Relaxed structures: Zn4S2SeTe

In Zn4S2SeTe, one Se atom in 5 was replaced by As or Sb. All runs used one cell of 40 atoms, in which the atoms and the lattice relaxed.

Zn4S2SeTe (I-4), relaxed in r2SCAN+rVV10:
{"group": "I-4", "cell": {"a": 5.618, "c": 11.199}, "sites": [["S", "2a", 0, 0, 0], ["S", "2c", 0, 0.5, 0.25], ["Se", "2b", 0, 0, 0.5], ["Te", "2d", 0, 0.5, 0.75], ["Zn", "8g", 0.2216, 0.7387, 0.1204]]}

As substituting for Se in Zn4S2SeTe (I-4), 1 in 5, spin-polarized, relaxed in HSE06:
{"group": "I-4", "cell": {"a": 12.745, "c": 11.229}, "sites": [["As", "2b", 0, 0, 0.5], ["S", "2a", 0, 0, 0], ["S", "2d", 0, 0.5, 0.75], ["S", "8g", 0.0991, 0.2012, 0.2521], ["S", "8g", 0.102, 0.6949, 0.5029], ["Se", "8g", 0.1009, 0.7018, 0.9986], ["Te", "2c", 0, 0.5, 0.25], ["Te", "8g", 0.0992, 0.1963, 0.7463], ["Zn", "8g", 0.0392, 0.8366, 0.3891], ["Zn", "8g", 0.0421, 0.36, 0.6214], ["Zn", "8g", 0.0561, 0.339, 0.1207], ["Zn", "8g", 0.0608, 0.8605, 0.8774], ["Zn", "8g", 0.2417, 0.2426, 0.3775]]}

As substituting for Se in Zn4S2SeTe (I-4), 1 in 5, spin-polarized, relaxed in PBEsol (doubtful):
{"group": "I-4", "cell": {"a": 12.554, "c": 11.123}, "sites": [["As", "2b", 0, 0, 0.5], ["S", "2a", 0, 0, 0], ["S", "2d", 0, 0.5, 0.75], ["S", "8g", 0.0994, 0.2007, 0.2503], ["S", "8g", 0.1006, 0.6977, 0.5006], ["Se", "8g", 0.101, 0.7008, 0.9995], ["Te", "2c", 0, 0.5, 0.25], ["Te", "8g", 0.1002, 0.198, 0.7487], ["Zn", "8g", 0.0377, 0.8418, 0.3863], ["Zn", "8g", 0.0411, 0.3596, 0.6212], ["Zn", "8g", 0.0578, 0.3393, 0.1201], ["Zn", "8g", 0.0605, 0.8598, 0.8785], ["Zn", "8g", 0.24, 0.2402, 0.3787]]}

As substituting for Se in Zn4S2SeTe (I-4), 1 in 5, spin-polarized, relaxed in r2SCAN:
{"group": "I-4", "cell": {"a": 12.656, "c": 11.177}, "sites": [["As", "2b", 0, 0, 0.5], ["S", "2a", 0, 0, 0], ["S", "2d", 0, 0.5, 0.75], ["S", "8g", 0.0991, 0.2011, 0.2517], ["S", "8g", 0.1018, 0.6958, 0.5022], ["Se", "8g", 0.1008, 0.7014, 0.9987], ["Te", "2c", 0, 0.5, 0.25], ["Te", "8g", 0.0994, 0.1967, 0.747], ["Zn", "8g", 0.0386, 0.8386, 0.3889], ["Zn", "8g", 0.0417, 0.3599, 0.6214], ["Zn", "8g", 0.0567, 0.3391, 0.1206], ["Zn", "8g", 0.0609, 0.8604, 0.8778], ["Zn", "8g", 0.241, 0.242, 0.3779]]}

As substituting for Se in Zn4S2SeTe (I-4), 1 in 5, spin-polarized, relaxed in r2SCAN+rVV10:
{"group": "I-4", "cell": {"a": 12.6, "c": 11.124}, "sites": [["As", "2b", 0, 0, 0.5], ["S", "2a", 0, 0, 0], ["S", "2d", 0, 0.5, 0.75], ["S", "8g", 0.099, 0.2011, 0.2518], ["S", "8g", 0.1018, 0.6955, 0.5023], ["Se", "8g", 0.1009, 0.7016, 0.9987], ["Te", "2c", 0, 0.5, 0.25], ["Te", "8g", 0.0994, 0.1965, 0.7469], ["Zn", "8g", 0.0384, 0.8382, 0.3891], ["Zn", "8g", 0.0418, 0.36, 0.6213], ["Zn", "8g", 0.0566, 0.3389, 0.1205], ["Zn", "8g", 0.0611, 0.8606, 0.8777], ["Zn", "8g", 0.2411, 0.2419, 0.3779]]}

Sb substituting for Se in Zn4S2SeTe (I-4), 1 in 5, spin-polarized, relaxed in HSE06:
{"group": "I-4", "cell": {"a": 12.791, "c": 11.273}, "sites": [["S", "2a", 0, 0, 0], ["S", "2d", 0, 0.5, 0.75], ["S", "8g", 0.1002, 0.2031, 0.2493], ["S", "8g", 0.1015, 0.6921, 0.5034], ["Sb", "2b", 0, 0, 0.5], ["Se", "8g", 0.1024, 0.702, 0.998], ["Te", "2c", 0, 0.5, 0.25], ["Te", "8g", 0.0997, 0.1971, 0.7483], ["Zn", "8g", 0.0406, 0.8278, 0.3823], ["Zn", "8g", 0.043, 0.3599, 0.6223], ["Zn", "8g", 0.0541, 0.3397, 0.119], ["Zn", "8g", 0.0609, 0.8608, 0.8778], ["Zn", "8g", 0.2413, 0.7584, 0.6215]]}

Sb substituting for Se in Zn4S2SeTe (I-4), 1 in 5, spin-polarized, relaxed in PBEsol:
{"group": "I-4", "cell": {"a": 12.621, "c": 11.138}, "sites": [["S", "2a", 0, 0, 0], ["S", "2d", 0, 0.5, 0.75], ["S", "8g", 0.1004, 0.2031, 0.2486], ["S", "8g", 0.1011, 0.6929, 0.5029], ["Sb", "2b", 0, 0, 0.5], ["Se", "8g", 0.1026, 0.7019, 0.9982], ["Te", "2c", 0, 0.5, 0.25], ["Te", "8g", 0.0999, 0.1971, 0.7489], ["Zn", "8g", 0.0396, 0.8291, 0.3817], ["Zn", "8g", 0.0426, 0.3598, 0.6223], ["Zn", "8g", 0.0547, 0.3398, 0.1186], ["Zn", "8g", 0.0611, 0.8609, 0.8782], ["Zn", "8g", 0.2403, 0.7591, 0.6212]]}

Sb substituting for Se in Zn4S2SeTe (I-4), 1 in 5, spin-polarized, relaxed in r2SCAN:
{"group": "I-4", "cell": {"a": 12.705, "c": 11.218}, "sites": [["S", "2a", 0, 0, 0], ["S", "2d", 0, 0.5, 0.75], ["S", "8g", 0.1002, 0.203, 0.2489], ["S", "8g", 0.1013, 0.6926, 0.5029], ["Sb", "2b", 0, 0, 0.5], ["Se", "8g", 0.1025, 0.7018, 0.9981], ["Te", "2c", 0, 0.5, 0.25], ["Te", "8g", 0.0999, 0.1974, 0.7489], ["Zn", "8g", 0.0402, 0.8289, 0.3819], ["Zn", "8g", 0.0426, 0.3598, 0.6223], ["Zn", "8g", 0.0544, 0.3397, 0.1188], ["Zn", "8g", 0.061, 0.8607, 0.8781], ["Zn", "8g", 0.2407, 0.7589, 0.6212]]}

Sb substituting for Se in Zn4S2SeTe (I-4), 1 in 5, spin-polarized, relaxed in r2SCAN+rVV10:
{"group": "I-4", "cell": {"a": 12.649, "c": 11.168}, "sites": [["S", "2a", 0, 0, 0], ["S", "2d", 0, 0.5, 0.75], ["S", "8g", 0.1002, 0.2031, 0.2489], ["S", "8g", 0.1013, 0.6924, 0.5031], ["Sb", "2b", 0, 0, 0.5], ["Se", "8g", 0.1027, 0.7019, 0.998], ["Te", "2c", 0, 0.5, 0.25], ["Te", "8g", 0.0999, 0.1972, 0.7489], ["Zn", "8g", 0.0401, 0.8286, 0.382], ["Zn", "8g", 0.0427, 0.3599, 0.6223], ["Zn", "8g", 0.0542, 0.3396, 0.1187], ["Zn", "8g", 0.0612, 0.8609, 0.8781], ["Zn", "8g", 0.2405, 0.759, 0.6212]]}
